Relaxed structures: Y2HfO5

Biaxial strain was applied to Y2HfO5 in the (001) plane. Positive strain is tensile. Indices refer to the conventional cell of the ordered crystal (Cmcm). The atoms and the rest of the lattice relaxed, so that the only stress is the imposed one.

Y2HfO5 (Cmcm), -1.2% biaxial strain in the (001) plane, relaxed in r2SCAN (VASP):
{"group": "Cmcm", "cell": {"a": 4.036, "b": 11.042, "c": 10.904}, "sites": [["Hf", "4c", 0, 0.1769, 0.75], ["O", "4c", 0, 0.265, 0.25], ["O", "8f", 0, 0.0488, 0.6195], ["O", "8f", 0, 0.2905, 0.5885], ["Y", "8f", 0, 0.1393, 0.0659]]}

Y2HfO5 (Cmcm), -1.2% biaxial strain in the (001) plane, relaxed in PBEsol (VASP):
{"group": "Cmcm", "cell": {"a": 4.016, "b": 10.997, "c": 10.852}, "sites": [["Hf", "4c", 0, 0.1775, 0.75], ["O", "4c", 0, 0.2635, 0.25], ["O", "8f", 0, 0.0486, 0.6193], ["O", "8f", 0, 0.2903, 0.5877], ["Y", "8f", 0, 0.1393, 0.0654]]}

Y2HfO5 (Cmcm), +1.2% biaxial strain in the (001) plane, relaxed in r2SCAN (VASP):
{"group": "Cmcm", "cell": {"a": 4.134, "b": 11.31, "c": 10.724}, "sites": [["Hf", "4c", 0, 0.177, 0.75], ["O", "4c", 0, 0.2675, 0.25], ["O", "8f", 0, 0.049, 0.6192], ["O", "8f", 0, 0.2909, 0.5882], ["Y", "8f", 0, 0.1395, 0.0669]]}

Y2HfO5 (Cmcm), +1.2% biaxial strain in the (001) plane, relaxed in PBEsol (VASP):
{"group": "Cmcm", "cell": {"a": 4.114, "b": 11.264, "c": 10.67}, "sites": [["Hf", "4c", 0, 0.1776, 0.75], ["O", "4c", 0, 0.2664, 0.25], ["O", "8f", 0, 0.0487, 0.619], ["O", "8f", 0, 0.2907, 0.5873], ["Y", "8f", 0, 0.1395, 0.0664]]}

Y2HfO5 (Cmcm), +2.4% biaxial strain in the (001) plane, relaxed in r2SCAN (VASP):
{"group": "Cmcm", "cell": {"a": 4.183, "b": 11.444, "c": 10.647}, "sites": [["Hf", "4c", 0, 0.1772, 0.75], ["O", "4c", 0, 0.2681, 0.25], ["O", "8f", 0, 0.0493, 0.6191], ["O", "8f", 0, 0.2908, 0.588], ["Y", "8f", 0, 0.1396, 0.0672]]}

Y2HfO5 (Cmcm), +2.4% biaxial strain in the (001) plane, relaxed in PBEsol (VASP):
{"group": "Cmcm", "cell": {"a": 4.163, "b": 11.397, "c": 10.592}, "sites": [["Hf", "4c", 0, 0.1777, 0.75], ["O", "4c", 0, 0.2672, 0.25], ["O", "8f", 0, 0.0489, 0.6189], ["O", "8f", 0, 0.2906, 0.5871], ["Y", "8f", 0, 0.1397, 0.0667]]}

Y2HfO5 (Cmcm), +2.4% biaxial strain in the (001) plane, other dimensions held, relaxed in r2SCAN (VASP):
{"group": "Cmcm", "cell": {"a": 4.183, "b": 11.444, "c": 10.81}, "sites": [["Hf", "4c", 0, 0.1765, 0.75], ["O", "4c", 0, 0.2678, 0.25], ["O", "8f", 0, 0.0495, 0.619], ["O", "8f", 0, 0.2901, 0.5885], ["Y", "8f", 0, 0.1399, 0.0664]]}

Y2HfO5 (Cmcm), +2.4% biaxial strain in the (001) plane, other dimensions held, relaxed in PBEsol (VASP):
{"group": "Cmcm", "cell": {"a": 4.163, "b": 11.397, "c": 10.757}, "sites": [["Hf", "4c", 0, 0.177, 0.75], ["O", "4c", 0, 0.2668, 0.25], ["O", "8f", 0, 0.0491, 0.6188], ["O", "8f", 0, 0.2899, 0.5876], ["Y", "8f", 0, 0.1399, 0.0658]]}
